Relaxed structures: SiC

A uniaxial stress strained SiC along [11-20]. Positive strain is tensile. The atoms and the rest of the lattice relaxed, so that the only stress is the imposed one.

SiC (R3m), -1.6% uniaxial strain along [11-20], relaxed in HSE06:
{"group": "Cm", "cell": {"a": 5.341, "b": 3.024, "c": 12.706, "beta": 97.98}, "sites": [["C", "2a", 0.051, 0, 0.1499], ["C", "2a", 0.0797, 0.5, 0.7505], ["C", "2a", 0.1833, 0, 0.55], ["C", "2a", 0.2871, 0.5, 0.3504], ["C", "2a", 0.3154, 0, 0.9501], ["Si", "2a", 0.0003, 0, 0.0002], ["Si", "2a", 0.0315, 0.5, 0.6004], ["Si", "2a", 0.1351, 0, 0.4003], ["Si", "2a", 0.236, 0.5, 0.2003], ["Si", "2a", 0.2647, 0, 0.8004]]}

SiC (R3m), -1.6% uniaxial strain along [11-20], relaxed in r2SCAN:
{"group": "Cm", "cell": {"a": 5.349, "b": 3.029, "c": 12.729, "beta": 97.98}, "sites": [["C", "2a", 0.051, 0, 0.1499], ["C", "2a", 0.0798, 0.5, 0.7505], ["C", "2a", 0.1833, 0, 0.5499], ["C", "2a", 0.287, 0.5, 0.3504], ["C", "2a", 0.3154, 0, 0.9501], ["Si", "2a", 0.0003, 0, 0.0002], ["Si", "2a", 0.0316, 0.5, 0.6004], ["Si", "2a", 0.1351, 0, 0.4003], ["Si", "2a", 0.236, 0.5, 0.2003], ["Si", "2a", 0.2647, 0, 0.8004]]}

SiC (R3m), -0.8% uniaxial strain along [11-20], relaxed in HSE06:
{"group": "Cm", "cell": {"a": 5.332, "b": 3.049, "c": 12.7, "beta": 98.01}, "sites": [["C", "2a", 0.0505, 0, 0.15], ["C", "2a", 0.0816, 0.5, 0.7506], ["C", "2a", 0.1833, 0, 0.55], ["C", "2a", 0.2853, 0.5, 0.3505], ["C", "2a", 0.3161, 0, 0.9502], ["Si", "2a", 0.0002, 0, 0.0001], ["Si", "2a", 0.0325, 0.5, 0.6003], ["Si", "2a", 0.1342, 0, 0.4002], ["Si", "2a", 0.2347, 0.5, 0.2002], ["Si", "2a", 0.2657, 0, 0.8003]]}

SiC (R3m), -0.8% uniaxial strain along [11-20], relaxed in r2SCAN:
{"group": "Cm", "cell": {"a": 5.34, "b": 3.053, "c": 12.723, "beta": 98.01}, "sites": [["C", "2a", 0.0505, 0, 0.1499], ["C", "2a", 0.0817, 0.5, 0.7506], ["C", "2a", 0.1833, 0, 0.55], ["C", "2a", 0.2852, 0.5, 0.3505], ["C", "2a", 0.3161, 0, 0.9502], ["Si", "2a", 0.0001, 0, 0.0001], ["Si", "2a", 0.0325, 0.5, 0.6003], ["Si", "2a", 0.1342, 0, 0.4002], ["Si", "2a", 0.2347, 0.5, 0.2002], ["Si", "2a", 0.2657, 0, 0.8003]]}

SiC (R3m), +0.8% uniaxial strain along [11-20], relaxed in HSE06:
{"group": "Cm", "cell": {"a": 5.314, "b": 3.098, "c": 12.685, "beta": 98.06}, "sites": [["C", "2a", 0.0495, 0, 0.1501], ["C", "2a", 0.0855, 0.5, 0.7507], ["C", "2a", 0.1834, 0, 0.5502], ["C", "2a", 0.2817, 0.5, 0.3506], ["C", "2a", 0.3174, 0, 0.9503], ["Si", "2a", 0.0343, 0.5, 0.6002], ["Si", "2a", 0.1325, 0, 0.4], ["Si", "2a", 0.232, 0.5, 0.2001], ["Si", "2a", 0.2678, 0, 0.8001], ["Si", "2a", 0.4999, 0.5, 0.9999]]}

SiC (R3m), +0.8% uniaxial strain along [11-20], relaxed in r2SCAN:
{"group": "Cm", "cell": {"a": 5.323, "b": 3.103, "c": 12.71, "beta": 98.06}, "sites": [["C", "2a", 0.0495, 0, 0.15], ["C", "2a", 0.0854, 0.5, 0.7507], ["C", "2a", 0.1834, 0, 0.5501], ["C", "2a", 0.2818, 0.5, 0.3506], ["C", "2a", 0.3174, 0, 0.9503], ["Si", "2a", 0.0343, 0.5, 0.6002], ["Si", "2a", 0.1325, 0, 0.4001], ["Si", "2a", 0.2321, 0.5, 0.2001], ["Si", "2a", 0.2678, 0, 0.8002], ["Si", "2a", 0.4999, 0.5, 0.9999]]}

SiC (R3m), +1.6% uniaxial strain along [11-20], relaxed in HSE06:
{"group": "Cm", "cell": {"a": 5.305, "b": 3.122, "c": 12.678, "beta": 98.09}, "sites": [["C", "2a", 0.0489, 0, 0.1502], ["C", "2a", 0.0874, 0.5, 0.7508], ["C", "2a", 0.1835, 0, 0.5502], ["C", "2a", 0.2799, 0.5, 0.3507], ["C", "2a", 0.3181, 0, 0.9504], ["Si", "2a", 0.0353, 0.5, 0.6001], ["Si", "2a", 0.1316, 0, 0.4], ["Si", "2a", 0.2307, 0.5, 0.2], ["Si", "2a", 0.2689, 0, 0.8001], ["Si", "2a", 0.4998, 0.5, 0.9999]]}

SiC (R3m), +1.6% uniaxial strain along [11-20], relaxed in r2SCAN:
{"group": "Cm", "cell": {"a": 5.314, "b": 3.127, "c": 12.703, "beta": 98.09}, "sites": [["C", "2a", 0.0489, 0, 0.1501], ["C", "2a", 0.0873, 0.5, 0.7508], ["C", "2a", 0.1835, 0, 0.5502], ["C", "2a", 0.28, 0.5, 0.3507], ["C", "2a", 0.3181, 0, 0.9504], ["Si", "2a", 0.0352, 0.5, 0.6001], ["Si", "2a", 0.1316, 0, 0.4], ["Si", "2a", 0.2308, 0.5, 0.2], ["Si", "2a", 0.2689, 0, 0.8001], ["Si", "2a", 0.4998, 0.5, 0.9999]]}

SiC (R3m), +1.6% uniaxial strain along [11-20], relaxed in revPBE0:
{"group": "Cm", "cell": {"a": 5.319, "b": 3.13, "c": 12.71, "beta": 98.09}, "sites": [["C", "2a", 0.049, 0, 0.1502], ["C", "2a", 0.0874, 0.5, 0.7508], ["C", "2a", 0.1835, 0, 0.5502], ["C", "2a", 0.28, 0.5, 0.3507], ["C", "2a", 0.3181, 0, 0.9504], ["Si", "2a", 0.0352, 0.5, 0.6001], ["Si", "2a", 0.1316, 0, 0.4], ["Si", "2a", 0.2308, 0.5, 0.2], ["Si", "2a", 0.2689, 0, 0.8001], ["Si", "2a", 0.4998, 0.5, 0.9999]]}

SiC (R3m), +1.6% uniaxial strain along [11-20], other dimensions held, relaxed in HSE06:
{"group": "Cm", "cell": {"a": 5.323, "b": 3.122, "c": 12.692, "beta": 98.04}, "sites": [["C", "2a", 0.0492, 0, 0.1502], ["C", "2a", 0.0867, 0.5, 0.7508], ["C", "2a", 0.1835, 0, 0.5502], ["C", "2a", 0.2807, 0.5, 0.3507], ["C", "2a", 0.3179, 0, 0.9504], ["Si", "2a", 0.0349, 0.5, 0.6001], ["Si", "2a", 0.1319, 0, 0.4], ["Si", "2a", 0.2312, 0.5, 0.2], ["Si", "2a", 0.2685, 0, 0.8001], ["Si", "2a", 0.4998, 0.5, 0.9999]]}

SiC (R3m), +1.6% uniaxial strain along [11-20], other dimensions held, relaxed in r2SCAN:
{"group": "Cm", "cell": {"a": 5.331, "b": 3.127, "c": 12.716, "beta": 98.03}, "sites": [["C", "2a", 0.0491, 0, 0.1501], ["C", "2a", 0.0867, 0.5, 0.7508], ["C", "2a", 0.1835, 0, 0.5502], ["C", "2a", 0.2807, 0.5, 0.3507], ["C", "2a", 0.3179, 0, 0.9504], ["Si", "2a", 0.0348, 0.5, 0.6001], ["Si", "2a", 0.1319, 0, 0.4], ["Si", "2a", 0.2312, 0.5, 0.2], ["Si", "2a", 0.2685, 0, 0.8001], ["Si", "2a", 0.4998, 0.5, 0.9999]]}
